Au3InSbBi (P21/m)

The starting structure is a calculated one from the Alexandria database (agm005037082).

How was it computed?
The geometry is from PBEsol (our DFT code, 420 eV cutoff) under symmetry constraints. Single-point runs followed with the hybrid HSE06 (our DFT code). Values from the machine-learned potential PET-OMAD-S follow a separate relaxation.

Computing times, on virtual CPUs of a shared AMD EPYC server
Method | k-points | One run
PBEsol (our DFT code) | 4×7×4 | 80 s on 1 CPU
r2SCAN (VASP) | 4×7×4 | not given
HSE06 (our DFT code) | 4×7×4 | 84 s on 8 CPUs
PET-OMAD-S | n/a | under 1 s on 1 CPU
One run is the wall time to compute the 12-atom cell from scratch, at fixed geometry with those k-points, plus any analysis of its bands, orbitals and charges, which differs between methods.

HSE06 tends to make a metal's bands too wide and its moments too large, so a GGA is often nearer to measurement. The density of states is a broadened average over interpolated bands, and can be 20% or more from the value at the Fermi level itself.

What does the calculation predict?
Property | Method and value
Formation energy (eV/atom) | PBEsol gives −0.066, PET-OMAD-S gives −0.071
Volume per atom (Å³) | PBEsol gives 22.31, PET-OMAD-S gives 22.10
Bulk modulus (GPa) | PBEsol gives 79, PET-OMAD-S gives 78
Density of states within 0.4 eV of E_F (states/eV per atom) | PBEsol gives 0.43, HSE06 gives 0.37
Shear modulus (GPa) | PBEsol gives 15, PET-OMAD-S gives 18
Debye temperature from elasticity (K) | PBEsol gives 131, PET-OMAD-S gives 140
Highest phonon at Γ (cm⁻¹) | PBEsol gives 143, PET-OMAD-S gives 152

It has no band gap in PBEsol. It has none in HSE06 either.

What is known of its stability?
At 0 K, PBEsol finds no imaginary vibration at the zone centre.

Where are the atoms?
The crystal is monoclinic (P21/m). Its primitive cell in extended XYZ format, in Å:
12
Lattice="7.4 0 0.0226 0 4.0888 0 -0.2895 0 8.8468" pbc="T T T"
In 0.996 3.067 5.103
In 6.114 1.022 3.766
Sb 4.794 3.067 0.892
Sb 2.316 1.022 7.977
Au 0.169 3.067 2.374
Au 6.942 1.022 6.495
Au 0.516 3.067 8.31
Au 6.595 1.022 0.56
Au 4.178 3.067 3.617
Au 2.933 1.022 5.252
Bi 4.839 3.067 6.519
Bi 2.272 1.022 2.35